Relaxed structures: Sr2GeO4

In Sr2GeO4, one Ge atom in 4 was replaced by Ru or Pd. All runs used one cell of 28 atoms, in which the atoms and the lattice relaxed.

Sr2GeO4 (P21/c), relaxed in PBEsol:
{"group": "P2_1/c", "cell": {"a": 5.822, "b": 7.186, "c": 11.018, "beta": 116.75}, "sites": [["Ge", "4e", 0.348, 0.2166, 0.5822], ["O", "4e", 0.1412, 0.1681, 0.1376], ["O", "4e", 0.2682, 0.1691, 0.9243], ["O", "4e", 0.273, 0.5196, 0.0596], ["O", "4e", 0.3238, 0.7493, 0.3059], ["Sr", "4e", 0.018, 0.0029, 0.3001], ["Sr", "4e", 0.2975, 0.6528, 0.57]]}

Ru substituting for Ge in Sr2GeO4 (P21/c), 1 in 4, relaxed in PBEsol:
28
Lattice="5.7779 0.0789 -0.1079 0.0981 7.1374 0.0283 0.6164 0.0502 9.9589" pbc="T T T"
O 0.916 3.346 0.426
O 3.857 1.098 0.611
Ru 1.861 4.901 0.638
Sr 1.278 0.962 0.661
O 0.275 5.874 1.412
Sr 4.808 3.663 2.004
O 3.038 5.38 1.999
Sr 4.593 7.165 2.932
O 0.487 1.741 2.953
O 3.257 2.492 3.563
Ge 1.808 1.619 4.107
Sr 1.963 4.79 4.167
O 5.232 4.825 4.267
O 2.384 7.109 4.463
O 5.081 0.247 5.419
O 1.411 2.458 5.633
Sr 4.696 2.538 5.681
Ge 4.875 5.7 5.787
O 3.308 5.043 6.281
Sr 1.75 0.129 6.925
O 6.025 5.312 7.077
O 3.451 1.719 7.874
Sr 1.954 3.653 7.852
O 6.184 1.738 8.401
Ge 4.627 2.17 9.119
O 2.395 6.123 9.151
Sr 5.118 6.085 9.296
O 4.264 3.855 9.611

Ru substituting for Ge in Sr2GeO4 (P21/c), 1 in 4, relaxed in r2SCAN:
28
Lattice="5.8131 0.072 -0.112 0.0896 7.1739 0.0264 0.6141 0.0469 10.0093" pbc="T T T"
O 0.914 3.378 0.438
O 3.907 1.122 0.603
Ru 1.859 4.938 0.644
Sr 1.293 0.98 0.666
O 0.271 5.909 1.425
Sr 4.821 3.665 2.008
O 3.049 5.403 2.003
Sr 4.607 7.201 2.95
O 0.491 1.767 2.987
O 3.261 2.474 3.576
Ge 1.812 1.623 4.126
Sr 1.961 4.803 4.186
O 5.246 4.848 4.298
O 2.34 7.145 4.463
O 5.058 0.226 5.467
O 1.43 2.456 5.649
Sr 4.727 2.541 5.717
Ge 4.894 5.713 5.814
O 3.333 5.067 6.311
Sr 1.776 0.12 6.954
O 6.053 5.317 7.082
O 3.466 1.716 7.945
Sr 1.96 3.664 7.89
O 6.201 1.736 8.425
Ge 4.66 2.173 9.156
O 2.401 6.15 9.196
Sr 5.144 6.112 9.324
O 4.301 3.85 9.629

Ru substituting for Ge in Sr2GeO4 (P21/c), 1 in 4, relaxed in HSE06:
28
Lattice="5.8292 0.0768 -0.0958 0.0957 7.1813 0.0252 0.644 0.0454 10.0174" pbc="T T T"
O 0.932 3.405 0.448
O 3.886 1.115 0.592
Sr 1.291 0.992 0.655
Ru 1.878 4.951 0.651
O 0.286 5.921 1.404
Sr 4.853 3.673 2.033
O 3.059 5.382 2.016
O 0.505 1.751 2.984
Sr 4.634 7.203 2.954
O 3.271 2.471 3.596
Ge 1.819 1.619 4.131
Sr 1.996 4.812 4.207
O 5.313 4.849 4.324
O 2.346 7.152 4.478
O 5.043 0.221 5.467
O 1.426 2.445 5.652
Sr 4.75 2.529 5.715
Ge 4.94 5.716 5.83
O 3.386 5.052 6.315
Sr 1.817 0.132 6.973
O 6.101 5.368 7.107
O 3.503 1.765 7.946
Sr 1.974 3.674 7.888
O 6.238 1.748 8.462
Ge 4.69 2.184 9.175
O 2.477 6.155 9.218
Sr 5.196 6.11 9.359
O 4.353 3.853 9.676

Pd substituting for Ge in Sr2GeO4 (P21/c), 1 in 4, relaxed in PBEsol:
28
Lattice="5.8187 -0.0737 0.0223 -0.0909 7.2246 -0.2275 0.8456 -0.3224 9.9133" pbc="T T T"
Sr 1.351 1.152 0.556
O 3.832 1.255 0.659
Pd 1.451 5.138 0.708
O 0.035 6.345 0.934
O 3.216 5.314 1.458
O 1.417 3.487 1.587
Sr 4.595 3.327 1.956
Sr 4.317 7.03 2.783
O 0.293 1.647 3.108
O 3.195 2.063 3.599
Sr 1.829 4.421 3.939
O 5.155 4.673 3.961
Ge 1.684 1.287 4.127
O 1.898 6.799 4.079
Ge 4.831 5.431 5.539
O 4.586 -0.091 5.606
Sr 4.696 2.273 5.599
O 1.382 2.102 5.685
O 3.358 4.593 6.075
O 6.151 5.045 6.644
Sr 2.196 -0.235 6.91
Sr 1.895 3.493 7.668
O 3.658 1.746 7.985
O 6.458 0.757 8.456
O 2.595 5.822 8.905
Ge 5.091 1.71 9.019
Sr 5.112 5.692 9.049
O 5.75 3.326 9.319

Pd substituting for Ge in Sr2GeO4 (P21/c), 1 in 4, relaxed in r2SCAN (doubtful: this method may have relaxed the cell to another structure than the given one):
28
Lattice="5.7085 -0.0763 -0.092 -0.088 7.1948 -0.3392 0.6318 -0.4647 10.2948" pbc="T T T"
O 3.89 1.358 0.38
Pd 1.27 4.834 0.427
Sr 1.432 0.98 0.716
O 0.038 6.187 1.033
O 2.921 5.438 1.197
O 1.234 3.369 1.654
Sr 4.377 3.27 1.93
Sr 4.186 6.823 2.786
O 5.779 1.536 3.326
O 2.953 1.829 3.514
Sr 1.593 4.25 3.959
O 4.794 4.571 4
O 1.652 6.613 4.114
Ge 1.519 1.126 4.267
Sr 4.471 2.198 5.619
Ge 4.527 5.321 5.596
O 4.371 -0.167 5.796
O 1.395 1.925 5.844
O 3.042 4.535 6.098
O 5.801 4.878 6.707
Sr 1.873 6.838 6.794
Sr 1.778 3.374 7.794
O 3.821 1.981 8.07
O 0.779 0.943 8.817
O 2.278 5.588 9.081
Ge 5.085 1.767 9.239
Sr 4.83 5.611 9.28
O 5.758 3.372 9.713
